Relaxed structures: Ge3C

One point defect at a time was put into Ge3C: C vacancy; Ge vacancy (next to 3 C). The perfect cell has 36 atoms. Its lattice was held, and the atoms relaxed.

Ge3C (P3m1), relaxed in PBE (GPAW):
{"group": "P3m1", "cell": {"a": 3.64, "c": 6.184}, "sites": [["C", "1a", 0, 0, 0.0655], ["Ge", "1a", 0, 0, 0.3932], ["Ge", "1b", "1/3", "2/3", 0.5694], ["Ge", "1b", "1/3", "2/3", 0.9719]]}

A neutral C vacancy in Ge3C (P3m1), 36-atom cell, relaxed in PBE (GPAW):
{"group": "R3m", "cell": {"a": 10.921, "c": 18.553}, "sites": [["C", "3a", 0, 0, 0.6401], ["C", "3a", 0, 0, 0.9719], ["C", "18c", 0.0073, 0.338, 0.642], ["Ge", "3a", 0, 0, 0.285], ["Ge", "3a", 0, 0, 0.5307], ["Ge", "3a", 0, 0, 0.8637], ["Ge", "9b", 0.1657, 0.0829, 0.1432], ["Ge", "9b", 0.212, 0.424, 0.0093], ["Ge", "9b", 0.2183, 0.4366, 0.1428], ["Ge", "9b", 0.2207, 0.4414, 0.4727], ["Ge", "9b", 0.2213, 0.1107, 0.0084], ["Ge", "9b", 0.2215, 0.4431, 0.3387], ["Ge", "18c", 0.0146, 0.3393, 0.8667]]}

A neutral Ge vacancy (next to 3 C) in Ge3C (P3m1), 36-atom cell, relaxed in PBE (GPAW):
{"group": "R3m", "cell": {"a": 10.921, "c": 18.553}, "sites": [["C", "9b", 0.0657, 0.5328, 0.5301], ["C", "9b", 0.1092, 0.5546, 0.2025], ["C", "9b", 0.1107, 0.2214, 0.2008], ["Ge", "3a", 0, 0, 0.0019], ["Ge", "3a", 0, 0, 0.2335], ["Ge", "3a", 0, 0, 0.3674], ["Ge", "3a", 0, 0, 0.5679], ["Ge", "3a", 0, 0, 0.7047], ["Ge", "9b", 0.1, 0.2, 0.0919], ["Ge", "9b", 0.1028, 0.5514, 0.4288], ["Ge", "9b", 0.1099, 0.555, 0.0943], ["Ge", "18c", 0.0009, 0.3392, 0.6987], ["Ge", "18c", 0.0094, 0.3404, 0.8981]]}
